Relaxed structures: In2AlP3

In In2AlP3, one In atom in 8 (site 1 of 2) was replaced by Sn or Hg. All runs used one cell of 24 atoms, in which the atoms and the lattice relaxed.

Sn substituting for In (site 1 of 2) in In2AlP3 (C2221), 1 in 8, relaxed in r2SCAN:
24
Lattice="5.8279 0.0002 5.8139 -5.7796 -0.0029 5.7657 2.8995 -8.5744 0.0141" pbc="T T T"
In 2.903 -4.331 1.446
Al 0.007 -1.339 1.452
P 1.326 -2.797 2.738
P 1.597 -8.554 2.914
P 4.297 -5.775 3.025
In -0.001 -4.27 4.342
Sn 2.916 -1.488 4.348
In -2.88 -1.404 4.334
Al 2.918 -7.184 4.356
P 1.543 -5.785 5.701
P 7.344 -5.804 5.71
P -1.559 -8.559 5.785
P 4.229 -8.569 5.81
P -1.366 -2.772 5.886
P 4.502 -2.783 5.976
In 0.022 -7.158 7.243
Al 0.03 -1.391 7.233
In 5.84 -7.175 7.257
In 2.935 -4.329 7.266
P 1.427 -2.761 8.59
P 1.626 -8.57 8.681
P 4.319 -5.817 8.802
Al 2.943 -7.208 10.146
In 0.058 -4.251 10.136

Sn substituting for In (site 1 of 2) in In2AlP3 (C2221), 1 in 8, relaxed in PBEsol:
24
Lattice="5.8057 0.0003 5.7955 -5.7546 -0.0035 5.7445 2.8872 -8.537 0.0152" pbc="T T T"
In 2.892 -4.312 1.442
Al 0.007 -1.325 1.447
P 1.321 -2.788 2.73
P 1.584 -8.514 2.907
P 4.283 -5.743 3.014
Al 2.909 -7.152 4.342
In 0 -4.256 4.328
Sn 2.903 -1.492 4.334
In -2.867 -1.4 4.319
P 1.536 -5.759 5.687
P 7.312 -5.773 5.694
P -1.544 -8.519 5.764
P 4.222 -8.533 5.788
P -1.361 -2.763 5.861
P 4.483 -2.772 5.957
In 0.023 -7.125 7.222
In 5.819 -7.143 7.231
In 2.924 -4.311 7.243
Al 0.032 -1.387 7.207
P 1.427 -2.75 8.564
P 1.612 -8.536 8.656
P 4.305 -5.793 8.768
Al 2.932 -7.177 10.112
In 0.06 -4.23 10.101

Hg substituting for In (site 1 of 2) in In2AlP3 (C2221), 1 in 8, relaxed in r2SCAN:
24
Lattice="5.7455 -0.017 5.7642 -5.7488 0.0131 5.7675 2.896 -8.6178 0.0021" pbc="T T T"
Al 0.004 -1.388 1.444
In 2.87 -4.346 1.451
P 1.38 -2.783 2.769
P 1.59 -8.613 2.879
P 4.262 -5.834 2.982
Al 2.889 -7.234 4.335
In 5.756 -4.279 4.337
In 0.021 -4.249 4.32
In -2.871 -1.405 4.327
Hg 2.873 -1.414 4.348
P 7.259 -5.859 5.657
P 1.51 -5.814 5.661
P -4.441 0.009 5.769
P 1.284 -0.008 5.757
P -1.371 -2.788 5.865
P 4.387 -2.798 5.861
In 0.031 -7.208 7.225
In 5.749 -7.231 7.199
In 2.902 -4.343 7.206
Al 0.002 -1.384 7.21
P 1.381 -2.797 8.543
P -1.301 -0.009 8.641
P 4.26 -5.843 8.754
Al 2.886 -7.255 10.094

Hg substituting for In (site 1 of 2) in In2AlP3 (C2221), 1 in 8, relaxed in PBEsol:
24
Lattice="5.7209 -0.0141 5.7403 -5.7228 0.0107 5.7421 2.8795 -8.5827 0.0021" pbc="T T T"
In 2.854 -4.329 1.446
Al 0.003 -1.389 1.437
P 1.383 -2.768 2.768
P 1.576 -8.579 2.867
P 4.245 -5.806 2.968
Al 2.876 -7.205 4.318
In 5.727 -4.256 4.321
In 0.019 -4.232 4.299
In -2.858 -1.402 4.309
Hg 2.858 -1.407 4.321
P 1.498 -5.788 5.64
P 7.221 -5.829 5.637
P -4.416 0.007 5.746
P 1.293 -0.014 5.728
P -1.369 -2.78 5.84
P 4.354 -2.777 5.826
In 0.03 -7.178 7.194
In 5.721 -7.199 7.168
In 2.889 -4.325 7.173
Al 0.003 -1.376 7.179
P 1.378 -2.787 8.51
P -1.306 -0.015 8.612
P 4.244 -5.815 8.715
Al 2.871 -7.225 10.048
